Crystal record: Na2PbZn2S4 (C2/m)

This crystal was derived from Cs2PbZn2S4 (C2/m) by replacing Cs by Na.

VASP relaxed the cell in HSE06, with PBE PAW potentials (Na_pv, S, Zn, Pb_d), a 450 eV cutoff, Gaussian smearing of 0.02 eV, 25% exact exchange screened at 0.2 1/Å, and energies, forces and stresses corrected to twice the k-points along each axis by r2SCAN's change. A copy was also relaxed with r2SCAN (VASP) and the machine-learned potential SevenNet-l3i5.

Computing times, on virtual CPUs of a shared Intel Xeon server
Method | k-points | One run
HSE06 (VASP) | 3×2×3 | 5.2 min on 6 CPUs
r2SCAN (VASP) | 7×4×7 | 3.8 min on 6 CPUs
mBJ (VASP) | 7×4×7 | 6 min on 2 CPUs
SevenNet-l3i5 | n/a | under 1 s on 1 CPU
One run is the wall time to compute the 9-atom cell from scratch, at fixed geometry with those k-points, plus any analysis of its bands, orbitals and charges, which differs between methods. Semilocal runs correct the energies, forces and stresses of HSE06 (VASP) for a coarse k-mesh, and a single run's time leaves them out.

The cell's proportions changed by 26% as it relaxed. Spin-orbit coupling is left out of the properties listed below, though the crystal holds Pb. The formation energy's elemental references include the S8 molecule. The HSE06 k-mesh is coarse, which can put its gap about 0.1 eV off.

The crystal is monoclinic (C2/m). Its primitive cell in POSCAR format:
Na2PbZn2S4
1.0
-3.9146 0 0
0 -3.8423 7.4988
1.9573 7.9007 -1.1352
S Zn Na Pb
4 2 2 1
Direct
0.2291 0.1656 0.4582
0.7709 0.8344 0.5418
0.5065 0.2682 0.013
0.4935 0.7318 0.987
0.334 0.0434 0.668
0.666 0.9566 0.332
0.1203 0.5518 0.2405
0.8797 0.4482 0.7595
0 0 0

Property | Method and value
Band gap (eV) | HSE06 gives 2.21, r2SCAN gives 1.71
Formation energy (eV/atom) | HSE06 gives −0.872, r2SCAN gives −0.955, SevenNet-l3i5 gives −0.811
Volume per atom (Å³) | HSE06 gives 23.87, r2SCAN gives 23.35, SevenNet-l3i5 gives 24.38
Bulk modulus (GPa) | SevenNet-l3i5 gives 23
Harmonic-mean electron mass (m_e) | r2SCAN gives 1.139
Harmonic-mean hole mass (m_e) | r2SCAN gives 0.68

In HSE06 the gap is indirect. PBEsol in the program VASP disagrees on the harmonic-mean electron mass, giving 0.711 m_e.

At 0 K, SevenNet-l3i5 finds a vibration that is very soft or unstable.